Crystal record: WMoSeTe3 (P21/m)

The starting structure is that of MoTe2 (P6_3/mmc), with 1/2 of the Mo replaced by W and 1/4 of the Te replaced by Se in one ordered arrangement.

How was it computed?
VASP relaxed the cell in r2SCAN+rVV10, with PBE PAW potentials (Se, Mo_sv, Te, W_sv), a 450 eV cutoff, Gaussian smearing of 0.02 eV. That geometry also served for the hybrid HSE06@PBE (GPAW). A copy was also relaxed with rev-vdW-DF2 (VASP).

Computing times, on virtual CPUs of a shared Intel Xeon server
Method | k-points | One run
r2SCAN+rVV10 (VASP) | 5×8×2 | not given
rev-vdW-DF2 (VASP) | 5×8×2 | not given
HSE06@PBE (GPAW) | 3×4×1 | 82 s on 4 CPUs
One run is the wall time to compute the 12-atom cell from scratch, at fixed geometry with those k-points, plus any analysis of its bands, orbitals and charges, which differs between methods.

Spin-orbit coupling is left out of the properties listed below, though the crystal holds Te and W.

What does the calculation predict?
Method | Band gap (eV) | Formation energy (eV/atom) | Volume per atom (Å³) | Harmonic-mean hole mass (m_e)
r2SCAN+rVV10 | 0.86 | −0.298 | 24.66 | 1.45
HSE06@PBE | 1.16 | n/a | n/a | n/a
rev-vdW-DF2 | 0.69 | −0.256 | 24.32 | 1.72

In r2SCAN+rVV10 the gap is indirect; the valence edge is mainly Mo d and W d; the conduction edge is mainly Mo d and W d.

Where are the atoms?
The crystal is monoclinic (P21/m). Its primitive cell in POSCAR format:
WMoSeTe3
1.0
6.031 0 -0.0386
0 3.4874 0
-0.1011 0 14.0713
Se Mo Te W
2 2 6 2
Direct
0.9054 0.25 0.1304
0.0946 0.75 0.8696
0.0673 0.75 0.2447
0.9327 0.25 0.7553
0.0866 0.75 0.6234
0.9134 0.25 0.3766
0.5885 0.25 0.6285
0.4017 0.75 0.1156
0.4115 0.75 0.3715
0.5983 0.25 0.8844
0.5827 0.25 0.2435
0.4173 0.75 0.7565